Crystal record: CsLi2TeI (I4mm)

CsLi2TeI was built from CsLi2TeCl (I4mm) by replacing Cl by I.

PBEsol: plane-wave DFT (Quantum ESPRESSO), gave the structure
HSE06: hybrid DFT (VASP), at the PBEsol geometry

Computing times, on virtual CPUs of a shared Intel Xeon server
Method | k-points | One run
PBEsol (Quantum ESPRESSO) | 6×6×6 | 2 min on 1 CPU
r2SCAN (VASP) | 6×6×6 | not given
r2SCAN-L (VASP) | 6×6×6 | not given
r2SCAN0 (VASP) | 4×4×4 | not given
HSE06 (VASP) | 4×4×4 | not given
HSE06+BSE (VASP) | 6×6×6 | not given
One run is the wall time to compute the 5-atom cell from scratch, at fixed geometry with those k-points, plus any analysis of its bands, orbitals and charges, which differs between methods. The time of a method with +BSE in its name includes its semilocal bands and screening, but not the run whose gap it borrows.

Spin-orbit coupling is left out of the properties listed below, though the crystal holds I and Te. The formation energy's elemental references include the I2 molecule. For the thermal conductivity, force constants were fitted to randomly displaced supercells, with k-meshes of their own, for the phonons' Boltzmann equation with three-phonon, four-phonon and isotope scattering. The crystal is perfect, ordered and at its 0 K volume, and conduction and scattering by electrons are left out. With PBEsol, half of about 90 measured crystals came within a fifth and nine in ten within a factor of 1.7, not counting the softest and most anharmonic, for which no value is given. Heat that tunnels between modes is added, by Wigner's formula. Where vibrations are sensitive to thermal motion, as here, PBEsol has typically come out a sixth too low. A random alloy can conduct several times less than an ordered one, and tens of times less if its masses differ widely.

The crystal is tetragonal (I4mm). Its primitive cell in fractional coordinates:
a, b, c = 4.623, 4.623, 8.254 Å; α, β, γ = 106.26°, 73.74°, 90°
Li 0.7341 0.7659 0.5319
Li 0.2341 0.2659 0.5319
I 0.3478 0.6522 0.3044
Te 0.6418 0.3582 0.7164
Cs 0.0073 0.9927 0.9855

Band gap (eV): PBEsol gives 2.73, HSE06 gives 3.62
Formation energy (eV/atom): PBEsol gives −1.251
Volume per atom (Å³): PBEsol gives 32.40
Mean lattice thermal conductivity at 300 K (W/(m K)): PBEsol gives 0.758

In PBEsol the gap is indirect; the valence edge is mainly Te p. Excitons were added by the Bethe-Salpeter equation (HSE06+BSE, in VASP), on r2SCAN bands moved rigidly to the gap of HSE06. In tests, such excitons' binding energies lay 10 to 90% above those of published calculations. The ions are held still. In a polar crystal their screening weakens the real binding, at times severalfold if it is well under 1 eV. The equation's k-mesh and limited bands can put its refractive index 5% off, or 10% near the absorption edge. HSE06's gap is often 1 to 3 eV too narrow in a wide-gap crystal, and about 1 eV in a thin film, which puts the excitons too low by as much, and an index up to 15% too high. In HSE06+BSE, the lowest direct exciton's binding energy is 0.51 eV, the lowest bright exciton's energy is 3.18 eV and the mean refractive index at 589 nm is 2.25. The binding energy counts from the smallest direct gap, and that exciton is bright.

At 0 K, PBEsol finds no imaginary vibration at the zone centre.